Computed properties of As3O4I (P4/mmm)

This crystal was derived from Bi3O4Br (P4/mmm) by replacing Br by I, then replacing Bi by As.

How was it computed?
Our DFT code relaxed the cell in r2SCAN, with our DFT code's soft PAW datasets, plane waves to 500 eV, Gaussian smearing of 0.1 eV. A copy was also relaxed with PBEsol (our DFT code) and the machine-learned potential MACE-MPA-0.

Computing times, on virtual CPUs of a shared AMD EPYC server
Method | k-points | One run
r2SCAN (our DFT code) | 11×11×5 | 48 s on 1 CPU
r2SCAN (VASP) | 11×11×5 | not given
PBEsol (our DFT code) | 11×11×5 | 24 s on 1 CPU
LAK (VASP) | 11×11×5 | not given
OFR2 (VASP) | 11×11×5 | not given
HSE06 (our DFT code) | 10×10×5 | 1.9 min on 8 CPUs
MACE-MPA-0 | n/a | under 1 s on 1 CPU
One run is the wall time to compute the 8-atom cell from scratch, at fixed geometry with those k-points, plus any analysis of its bands, orbitals and charges, which differs between methods.

A machine-learned potential finds that this structure, once disturbed, distorts and gains at least 330 meV per atom. The formation energy's elemental references include the I2 molecule. The density of states is a broadened average over interpolated bands, and can be 20% or more from the value at the Fermi level itself.

Where are the atoms?
The crystal is tetragonal (P4/mmm). Its primitive cell in extended XYZ format, in Å:
8
Lattice="3.6376 0 0 0 3.6376 0 0 0 9.0184" pbc="T T T"
O 0 1.819 1.357
O 0 1.819 7.662
O 1.819 0 1.357
O 1.819 0 7.662
I 0 0 4.509
As 0 0 0
As 1.819 1.819 2.255
As 1.819 1.819 6.763

What does the calculation predict?
Formation energy (eV/atom): r2SCAN gives −0.656, PBEsol gives −0.792, MACE-MPA-0 gives −0.766
Volume per atom (Å³): r2SCAN gives 14.92, PBEsol gives 14.49, MACE-MPA-0 gives 14.81
Density of states at E_F (states/eV per atom): r2SCAN gives 0.05, PBEsol gives 0.04
Highest phonon at Γ (cm⁻¹): PBEsol gives 523, MACE-MPA-0 gives 495

It has no band gap in r2SCAN, and the states at the Fermi level are mainly I p. Local-orbital LDA in the program SIESTA disagrees on the formation energy, giving −1.046 eV/atom.

What is known of its stability?
At 0 K, PBEsol finds it unstable, with imaginary vibration at the zone centre (down to 173i cm⁻¹).